Relaxed structures: Zn2GaAl3O8

In Zn2GaAl3O8, every Ga atom was replaced by Sc or In. Each began in the structure of Zn2GaAl3O8, and the atoms and the lattice relaxed within its symmetry.

Zn2ScAl3O8 (R-3m), held on the lattice of Zn2GaAl3O8, relaxed in PBEsol (Quantum ESPRESSO):
{"group": "R-3m", "cell": {"a": 5.749, "c": 14.239}, "sites": [["Al", "9e", 0, 0.5, 0], ["O", "6c", 0, 0, 0.2622], ["O", "18h", 0.0261, 0.5131, 0.2615], ["Sc", "3b", 0, 0, 0.5], ["Zn", "6c", 0, 0, 0.1239]]}
